Relaxed structures: TiTa6W

In TiTa6W, one W atom in 4 was replaced by Zr or Mo. All runs used one cell of 32 atoms, in which the atoms and the lattice relaxed.

TiTa6W (Pm-3), relaxed in r2SCAN+SOC:
{"group": "Pm-3", "cell": {"a": 5.23}, "sites": [["Ta", "6g", 0, 0.2519, 0.5], ["Ti", "1a", 0, 0, 0], ["W", "1b", 0.5, 0.5, 0.5]]}

TiTa6W (Pm-3), relaxed in HSE06:
{"group": "Pm-3", "cell": {"a": 5.232}, "sites": [["Ta", "6g", 0, 0.2517, 0.5], ["Ti", "1a", 0, 0, 0], ["W", "1b", 0.5, 0.5, 0.5]]}

Zr substituting for W in TiTa6W (Pm-3), 1 in 4, relaxed in r2SCAN:
{"group": "Im-3", "cell": {"a": 10.51}, "sites": [["Ta", "24g", 0, 0.2504, 0.3756], ["Ta", "24g", 0, 0.2585, 0.1251], ["Ti", "8c", 0.25, 0.25, 0.25], ["W", "6b", 0, 0, 0.5], ["Zr", "2a", 0, 0, 0]]}

Zr substituting for W in TiTa6W (Pm-3), 1 in 4, relaxed in PBEsol:
{"group": "Im-3", "cell": {"a": 10.433}, "sites": [["Ta", "24g", 0, 0.2497, 0.3759], ["Ta", "24g", 0, 0.2576, 0.1253], ["Ti", "8c", 0.25, 0.25, 0.25], ["W", "6b", 0, 0, 0.5], ["Zr", "2a", 0, 0, 0]]}

Zr substituting for W in TiTa6W (Pm-3), 1 in 4, relaxed in r2SCAN+SOC:
{"group": "Im-3", "cell": {"a": 10.506}, "sites": [["Ta", "24g", 0, 0.2503, 0.3758], ["Ta", "24g", 0, 0.2584, 0.1251], ["Ti", "8c", 0.25, 0.25, 0.25], ["W", "6b", 0, 0, 0.5], ["Zr", "2a", 0, 0, 0]]}

Zr substituting for W in TiTa6W (Pm-3), 1 in 4, relaxed in HSE06:
{"group": "Im-3", "cell": {"a": 10.516}, "sites": [["Ta", "24g", 0, 0.2513, 0.3751], ["Ta", "24g", 0, 0.2597, 0.1248], ["Ti", "8c", 0.25, 0.25, 0.25], ["W", "6b", 0, 0, 0.5], ["Zr", "2a", 0, 0, 0]]}

Mo substituting for W in TiTa6W (Pm-3), 1 in 4, relaxed in r2SCAN:
{"group": "Im-3", "cell": {"a": 10.462}, "sites": [["Mo", "2a", 0, 0, 0], ["Ta", "24g", 0, 0.2502, 0.3758], ["Ta", "24g", 0, 0.2503, 0.1239], ["Ti", "8c", 0.25, 0.25, 0.25], ["W", "6b", 0, 0, 0.5]]}

Mo substituting for W in TiTa6W (Pm-3), 1 in 4, relaxed in PBEsol:
{"group": "Im-3", "cell": {"a": 10.389}, "sites": [["Mo", "2a", 0, 0, 0], ["Ta", "24g", 0, 0.2501, 0.3758], ["Ta", "24g", 0, 0.2502, 0.124], ["Ti", "8c", 0.25, 0.25, 0.25], ["W", "6b", 0, 0, 0.5]]}

Mo substituting for W in TiTa6W (Pm-3), 1 in 4, relaxed in r2SCAN+SOC:
{"group": "Im-3", "cell": {"a": 10.458}, "sites": [["Mo", "2a", 0, 0, 0], ["Ta", "24g", 0, 0.2501, 0.3758], ["Ta", "24g", 0, 0.2503, 0.124], ["Ti", "8c", 0.25, 0.25, 0.25], ["W", "6b", 0, 0, 0.5]]}

Mo substituting for W in TiTa6W (Pm-3), 1 in 4, relaxed in HSE06:
{"group": "Im-3", "cell": {"a": 10.461}, "sites": [["Mo", "2a", 0, 0, 0], ["Ta", "24g", 0, 0.2502, 0.3757], ["Ta", "24g", 0, 0.2503, 0.124], ["Ti", "8c", 0.25, 0.25, 0.25], ["W", "6b", 0, 0, 0.5]]}
